Relaxed structures: HfTi4NbN6

In HfTi4NbN6, one Ti atom in 8 (site 4 of 4) was replaced by Zr, Sn or Pb. All runs used one cell of 24 atoms, in which the atoms and the lattice relaxed.

HfTi4NbN6 (Pm), relaxed in r2SCAN:
{"group": "Pm", "cell": {"a": 5.299, "b": 3.054, "c": 7.478, "beta": 90.03}, "sites": [["Hf", "1b", 0.3332, 0.5, 0.3327], ["N", "1a", 0.1629, 0, 0.1597], ["N", "1a", 0.5093, 0, 0.505], ["N", "1a", 0.8241, 0, 0.8384], ["N", "1b", 0.3409, 0.5, 0.8396], ["N", "1b", 0.6703, 0.5, 0.164], ["N", "1b", 0.9889, 0.5, 0.4952], ["Nb", "1a", 0.1573, 0, 0.6748], ["Ti", "1a", 0.5065, 0, 0.9935], ["Ti", "1a", 0.8338, 0, 0.3314], ["Ti", "1b", 0.6784, 0.5, 0.6685], ["Ti", "1b", 0.9942, 0.5, 0.9973]]}

HfTi4NbN6 (Pm), relaxed in PBEsol:
{"group": "Pm", "cell": {"a": 5.262, "b": 3.033, "c": 7.428, "beta": 90.03}, "sites": [["Hf", "1a", 0.3332, 0, 0.6676], ["N", "1a", 0.3406, 0, 0.1604], ["N", "1a", 0.6717, 0, 0.8368], ["N", "1a", 0.9879, 0, 0.5033], ["N", "1b", 0.1614, 0.5, 0.8414], ["N", "1b", 0.5105, 0.5, 0.4942], ["N", "1b", 0.8255, 0.5, 0.1625], ["Nb", "1b", 0.1602, 0.5, 0.3264], ["Ti", "1a", 0.6749, 0, 0.3309], ["Ti", "1a", 0.995, 0, 0.0027], ["Ti", "1b", 0.506, 0.5, 0.0053], ["Ti", "1b", 0.833, 0.5, 0.6686]]}

HfTi4NbN6 (Pm), relaxed in HSE03:
{"group": "Pm", "cell": {"a": 5.275, "b": 3.039, "c": 7.439, "beta": 90.01}, "sites": [["Hf", "1a", 0.3326, 0, 0.6663], ["N", "1a", 0.3419, 0, 0.1599], ["N", "1a", 0.6712, 0, 0.8364], ["N", "1a", 0.9865, 0, 0.5048], ["N", "1b", 0.1619, 0.5, 0.8415], ["N", "1b", 0.5116, 0.5, 0.4939], ["N", "1b", 0.8228, 0.5, 0.161], ["Nb", "1b", 0.1571, 0.5, 0.3255], ["Ti", "1a", 0.6793, 0, 0.3312], ["Ti", "1a", 0.995, 0, 0.0042], ["Ti", "1b", 0.506, 0.5, 0.0065], ["Ti", "1b", 0.8342, 0.5, 0.6687]]}

HfTi4NbN6 (Pm), relaxed in HSE06:
{"group": "Pm", "cell": {"a": 5.272, "b": 3.038, "c": 7.435, "beta": 90.02}, "sites": [["Hf", "1a", 0.3325, 0, 0.334], ["N", "1a", 0.3419, 0, 0.8398], ["N", "1a", 0.6709, 0, 0.1639], ["N", "1a", 0.9865, 0, 0.4946], ["N", "1b", 0.1624, 0.5, 0.1583], ["N", "1b", 0.5116, 0.5, 0.5063], ["N", "1b", 0.8217, 0.5, 0.8396], ["Nb", "1b", 0.1552, 0.5, 0.6747], ["Ti", "1a", 0.6815, 0, 0.6688], ["Ti", "1a", 0.9945, 0, 0.9954], ["Ti", "1b", 0.5062, 0.5, 0.9934], ["Ti", "1b", 0.835, 0.5, 0.3311]]}

Zr substituting for Ti (site 4 of 4) in HfTi4NbN6 (Pm), 1 in 8, relaxed in r2SCAN:
24
Lattice="0 -6.1599 0 5.343 -3.0799 0.0036 0.005 3.0799 7.5116" pbc="T T T"
Ti 0.016 -6.135 0.049
Ti 2.63 -4.62 0.037
Ti 0.016 -3.105 0.049
Ti 2.668 -1.54 0.081
N 3.518 -6.154 1.209
N 0.941 -4.62 1.234
N 3.518 -3.086 1.209
N 0.939 -1.54 1.203
Nb 4.476 -7.7 2.425
Nb 4.505 -4.62 2.442
Ti 1.738 -3.057 2.469
Ti 1.738 -0.023 2.469
N 2.671 -4.62 3.689
N 0.038 -3.039 3.745
N 2.622 -1.54 3.727
N 0.038 -0.041 3.745
Hf 3.568 -3.078 5.014
Ti 0.895 -1.54 5.024
Hf 3.568 -0.001 5.014
Zr 0.894 1.54 5.028
N 4.476 -4.62 6.312
N 1.789 -3.041 6.316
N 4.43 -1.54 6.347
N 1.789 -0.039 6.316

Zr substituting for Ti (site 4 of 4) in HfTi4NbN6 (Pm), 1 in 8, relaxed in PBEsol:
24
Lattice="0 -6.1157 0 5.3026 -3.0579 0.0045 0.0063 3.0579 7.4676" pbc="T T T"
Ti 0.015 -6.095 0.043
Ti 2.615 -4.587 0.038
Ti 0.015 -3.079 0.043
Ti 2.645 -1.529 0.068
N 3.496 -6.114 1.201
N 0.924 -4.587 1.232
N 3.496 -3.059 1.201
N 0.927 -1.529 1.204
Nb 4.432 -7.645 2.426
Nb 4.456 -4.587 2.429
Ti 1.741 -3.038 2.453
Ti 1.741 -0.02 2.453
N 2.648 -4.587 3.656
N 0.042 -3.014 3.712
N 2.597 -1.529 3.699
N 0.042 -0.044 3.712
Hf 3.541 -3.057 4.989
Ti 0.893 -1.529 4.995
Hf 3.541 -0.001 4.989
Zr 0.889 1.529 4.997
N 4.451 -4.587 6.283
N 1.77 -3.017 6.288
N 4.403 -1.529 6.323
N 1.77 -0.041 6.288

Zr substituting for Ti (site 4 of 4) in HfTi4NbN6 (Pm), 1 in 8, relaxed in HSE03:
24
Lattice="0 -6.1288 0 5.3198 -3.0644 0.0052 0.0073 3.0644 7.4737" pbc="T T T"
Ti 2.619 -4.597 0.034
Ti 0.013 -6.105 0.06
Ti 0.013 -3.089 0.06
Ti 2.661 -1.532 0.081
N 3.498 -6.119 1.201
N 0.946 -4.597 1.225
N 3.498 -3.074 1.201
N 0.942 -1.532 1.192
Nb 4.458 -7.661 2.41
Nb 4.49 -4.597 2.432
Ti 1.724 -3.039 2.458
Ti 1.724 -0.025 2.458
N 2.651 -4.597 3.66
N 0.05 -3.025 3.724
N 2.599 -1.532 3.7
N 0.05 -0.04 3.724
Hf 3.557 -6.13 4.98
Hf 3.557 -3.064 4.98
Ti 0.89 -1.532 5.002
Zr 0.891 1.532 5.008
N 4.464 -4.597 6.291
N 1.781 -3.022 6.29
N 4.413 -1.532 6.326
N 1.781 -0.042 6.29

Zr substituting for Ti (site 4 of 4) in HfTi4NbN6 (Pm), 1 in 8, relaxed in HSE06:
24
Lattice="0 -6.1275 0 5.3184 -3.0637 0.0047 0.0065 3.0637 7.4671" pbc="T T T"
Ti 2.616 -4.596 0.033
Ti 0.014 -6.101 0.064
Ti 0.014 -3.09 0.064
Ti 2.661 -1.532 0.083
N 3.495 -6.115 1.201
N 0.953 -4.596 1.221
N 3.495 -3.076 1.201
N 0.945 -1.532 1.184
Nb 4.463 -7.659 2.4
Nb 4.5 -4.596 2.431
Ti 1.712 -3.035 2.456
Ti 1.712 -0.028 2.456
N 2.649 -4.596 3.656
N 0.05 -3.027 3.725
N 2.597 -1.532 3.695
N 0.05 -0.037 3.725
Hf 3.557 -6.128 4.972
Hf 3.557 -3.063 4.972
Ti 0.884 -1.532 4.999
Zr 0.89 1.532 5.007
N 4.46 -4.596 6.286
N 1.782 -3.021 6.282
N 4.409 -1.532 6.319
N 1.782 -0.043 6.282

Sn substituting for Ti (site 4 of 4) in HfTi4NbN6 (Pm), 1 in 8, relaxed in r2SCAN:
24
Lattice="0 -6.2123 0 5.3555 -3.1061 -0.0017 -0.0025 3.1061 7.4873" pbc="T T T"
Ti 5.34 -9.271 0.088
Ti 5.34 -6.26 0.088
Ti 2.63 -4.659 0.097
Ti 2.728 -1.553 0.123
N 3.508 -6.163 1.196
N 0.956 -4.659 1.24
N 3.508 -3.155 1.196
N 0.944 -1.553 1.169
Nb 4.446 -7.765 2.342
Nb 4.531 -4.659 2.405
Ti 1.751 -3.041 2.447
Ti 1.751 -0.065 2.447
N 2.642 -4.659 3.71
N 2.631 -1.553 3.717
N 0.06 -3.145 3.757
N 0.06 0.039 3.757
Hf 3.576 -6.208 4.977
Hf 3.576 -3.11 4.977
Ti 0.871 -1.553 4.962
Sn 0.913 1.553 5.064
N 4.478 -4.659 6.276
N 1.774 -3.083 6.266
N 4.456 -1.553 6.288
N 1.774 -0.023 6.266

Sn substituting for Ti (site 4 of 4) in HfTi4NbN6 (Pm), 1 in 8, relaxed in PBEsol:
24
Lattice="0 -6.1668 0 5.318 -3.0834 -0.003 -0.0043 3.0834 7.4536" pbc="T T T"
Ti 5.302 -9.202 0.073
Ti 5.302 -6.215 0.073
Ti 2.62 -4.625 0.095
Ti 2.695 -1.542 0.112
N 3.495 -6.133 1.182
N 0.931 -4.625 1.239
N 3.495 -3.117 1.182
N 0.926 -1.542 1.185
Nb 4.401 -7.708 2.362
Nb 4.473 -4.625 2.384
Ti 1.77 -3.035 2.427
Ti 1.77 -0.049 2.427
N 2.626 -4.625 3.667
N 0.057 -3.105 3.72
N 2.601 -1.542 3.694
N 0.057 0.021 3.72
Hf 3.547 -6.165 4.962
Hf 3.547 -3.086 4.962
Ti 0.873 -1.542 4.951
Sn 0.903 1.542 5.033
N 4.451 -4.625 6.255
N 1.754 -3.053 6.256
N 4.423 -1.542 6.279
N 1.754 -0.03 6.256

Sn substituting for Ti (site 4 of 4) in HfTi4NbN6 (Pm), 1 in 8, relaxed in HSE03:
24
Lattice="0 -6.1959 0 5.3265 -3.0979 -0.0012 -0.0017 3.0979 7.4476" pbc="T T T"
Ti 5.311 -9.242 0.096
Ti 5.311 -6.248 0.096
Ti 2.612 -4.647 0.093
Ti 2.723 -1.549 0.125
N 0.944 -1.549 1.141
N 3.485 -6.132 1.197
N 0.968 -4.647 1.231
N 3.485 -3.162 1.197
Nb 4.431 -7.745 2.304
Nb 4.535 -4.647 2.433
Ti 1.711 -3.021 2.439
Ti 1.711 -0.077 2.439
N 2.615 -4.647 3.682
N 0.074 -3.158 3.738
N 2.611 -1.549 3.685
N 0.074 0.06 3.738
Hf 3.562 -6.187 4.937
Hf 3.562 -3.106 4.937
Ti 0.844 -1.549 4.913
Sn 0.913 1.549 5.05
N 1.765 -3.071 6.236
N 1.765 -0.027 6.236
N 4.459 -4.647 6.255
N 4.429 -1.549 6.266

Sn substituting for Ti (site 4 of 4) in HfTi4NbN6 (Pm), 1 in 8, relaxed in HSE06:
24
Lattice="0 -6.21 0 5.3194 -3.105 -0.0027 -0.0038 3.105 7.4333" pbc="T T T"
Ti 5.308 -9.254 0.1
Ti 5.308 -6.271 0.1
Ti 2.604 -4.657 0.089
Ti 2.722 -1.552 0.133
N 0.94 -1.552 1.125
N 3.483 -6.134 1.198
N 0.978 -4.657 1.233
N 3.483 -3.181 1.198
Nb 4.426 -7.762 2.276
Ti 1.691 -3.024 2.432
Ti 1.691 -0.081 2.432
Nb 4.553 -4.657 2.461
N 2.614 -4.657 3.676
N 0.075 -3.186 3.736
N 2.609 -1.552 3.677
N 0.075 0.081 3.736
Hf 3.555 -6.199 4.923
Hf 3.555 -3.115 4.923
Ti 0.825 -1.552 4.872
Sn 0.913 1.552 5.052
N 4.451 -4.657 6.239
N 1.762 -3.075 6.221
N 4.413 -1.552 6.249
N 1.762 -0.03 6.221

Pb substituting for Ti (site 4 of 4) in HfTi4NbN6 (Pm), 1 in 8, relaxed in r2SCAN:
24
Lattice="0 -6.2951 0 5.4189 -3.1475 -0.0021 -0.0029 3.1475 7.5389" pbc="T T T"
Ti 5.398 -9.384 0.101
Ti 5.398 -6.354 0.101
Ti 2.669 -4.721 0.098
Ti 2.759 -1.574 0.143
N 3.552 -6.281 1.207
N 3.552 -3.162 1.207
N 0.971 -1.574 1.185
N 0.936 -4.721 1.272
Nb 4.568 -4.721 2.328
Nb 4.474 -7.869 2.386
Ti 1.809 -3.079 2.453
Ti 1.809 -0.068 2.453
N 2.836 -4.721 3.644
N 5.4 -6.162 3.671
N 5.4 -3.28 3.671
N 2.653 -1.574 3.763
Hf 3.613 -3.142 5.022
Hf 3.613 -0.006 5.022
Ti 0.927 -1.574 5.066
Pb 0.916 1.574 5.09
N 4.52 -4.721 6.308
N 1.857 -2.977 6.387
N 4.351 -1.574 6.399
N 1.857 -0.17 6.387

Pb substituting for Ti (site 4 of 4) in HfTi4NbN6 (Pm), 1 in 8, relaxed in PBEsol:
24
Lattice="0 -6.2407 0 5.3669 -3.1204 -0.004 -0.0055 3.1204 7.5131" pbc="T T T"
Ti 5.347 -9.3 0.073
Ti 5.347 -6.302 0.073
Ti 2.65 -4.681 0.119
Ti 2.723 -1.56 0.123
N 3.529 -6.241 1.197
N 3.529 -3.12 1.197
N 0.953 -1.56 1.186
N 0.914 -4.681 1.271
Nb 4.51 -4.681 2.318
Nb 4.423 -7.801 2.401
Ti 1.808 -3.06 2.445
Ti 1.808 -0.061 2.445
N 5.35 -6.116 3.645
N 2.797 -4.681 3.611
N 5.35 -3.245 3.645
N 2.621 -1.56 3.742
Hf 3.573 -3.114 5.012
Ti 0.912 -1.56 5.041
Hf 3.573 -0.007 5.012
Pb 0.907 1.56 5.064
N 4.484 -4.681 6.293
N 1.826 -2.961 6.382
N 4.323 -1.56 6.395
N 1.826 -0.16 6.382

Pb substituting for Ti (site 4 of 4) in HfTi4NbN6 (Pm), 1 in 8, relaxed in HSE03:
24
Lattice="0 -6.2718 0 5.3964 -3.1359 -0.0044 -0.0062 3.1359 7.4991" pbc="T T T"
Ti 5.364 -6.312 0.118
Ti 2.657 -4.704 0.09
Ti 5.364 -3.096 0.118
Ti 2.767 -1.568 0.14
N 3.524 -6.253 1.197
N 3.524 -3.155 1.197
N 0.985 -1.568 1.173
N 0.923 -4.704 1.26
Nb 4.553 -4.704 2.295
Nb 4.439 -7.84 2.376
Ti 1.802 -3.053 2.448
Ti 1.802 -0.083 2.448
N 5.393 -6.133 3.642
N 2.811 -4.704 3.613
N 5.393 -3.275 3.642
N 2.621 -1.568 3.743
Hf 3.602 -6.279 4.973
Hf 3.602 -3.129 4.973
Ti 0.929 -1.568 5.057
Pb 0.91 1.568 5.067
N 4.5 -4.704 6.281
N 1.847 -2.956 6.352
N 4.328 -1.568 6.376
N 1.847 -0.179 6.352

Pb substituting for Ti (site 4 of 4) in HfTi4NbN6 (Pm), 1 in 8, relaxed in HSE06:
24
Lattice="0 -6.2747 0 5.399 -3.1373 -0.0051 -0.0071 3.1373 7.4842" pbc="T T T"
Ti 5.364 -6.306 0.131
Ti 2.657 -4.706 0.085
Ti 5.364 -3.106 0.131
Ti 2.779 -1.569 0.139
N 3.519 -6.251 1.195
N 3.519 -3.161 1.195
N 0.994 -1.569 1.164
N 0.922 -4.706 1.256
Nb 4.561 -4.706 2.284
Nb 4.437 -7.843 2.365
Ti 1.798 -3.045 2.445
Ti 1.798 -0.093 2.445
N 2.811 -4.706 3.608
N 0 -2.996 3.642
N 0 -0.141 3.642
N 2.618 -1.569 3.738
Hf 3.605 -6.282 4.953
Hf 3.605 -3.13 4.953
Ti 0.931 -1.569 5.056
Pb 0.91 1.569 5.06
N 4.5 -4.706 6.266
N 1.851 -2.953 6.333
N 1.851 -0.185 6.333
N 4.324 -1.569 6.36
